Fe4GaAl3 (Pmmm)

The starting structure is a calculated one from the Alexandria database (agm005947412).

Our DFT code relaxed the cell in PBEsol, with our DFT code's soft PAW datasets, plane waves to 420 eV, Gaussian smearing of 0.1 eV. A copy was also relaxed with the machine-learned potential PET-OMat-S.

Computing times, on virtual CPUs of a shared AMD EPYC server
Method | k-points | One run
PBEsol (our DFT code) | 12×9×5 | 42 s on 2 CPUs
r2SCAN (GPAW) | 12×9×5 | not given
PET-OMat-S | n/a | under 1 s on 1 CPU
PBEsol+DMFT (w2dynamics) | 12×8×4 | not given
One run is the wall time to compute the 8-atom cell from scratch, at fixed geometry with those k-points, plus any analysis of its bands, orbitals and charges, which differs between methods. DMFT's k-points and times are for primitive cells, which can have fewer atoms, and one run covers its bands and all the iterations of its loop.

The density of states is a broadened average over interpolated bands, and can be 20% or more from the value at the Fermi level itself. Bulk Fe4GaAl3 was computed with parallel spins. At its relaxed geometry under PBEsol, the lower of two antiparallel starts ends within 15 meV per magnetic atom, so the true order is left open.

data_Fe4GaAl3
_symmetry_space_group_name_H-M 'Pmmm'
_symmetry_Int_Tables_number 47
_cell_length_a 2.853
_cell_length_b 4.02
_cell_length_c 8.045
_cell_angle_alpha 90
_cell_angle_beta 90
_cell_angle_gamma 90
loop_
_atom_site_label
_atom_site_fract_x
_atom_site_fract_y
_atom_site_fract_z
Al1 0.5 0.5 0.5
Al2 0.5 0 0.2539
Fe1 0 0 0
Fe2 0 0 0.5
Fe3 0 0.5 0.2467
Ga1 0.5 0.5 0

Property | PBEsol | PET-OMat-S
Formation energy (eV/atom) | −0.304 | −0.259
Bulk modulus (GPa) | 191 | 165
Density of states within 0.4 eV of E_F (states/eV per atom) | 1.11 | n/a
Shear modulus (GPa) | 104 | 67

The hybrid HSE06 in our DFT code has no result, as it relaxes the crystal to another structure.

At 0 K, PBEsol finds no imaginary vibration at the zone centre, though PET-OMat-S finds it unstable, with imaginary vibration in a supercell of 64 atoms (down to 50i cm⁻¹).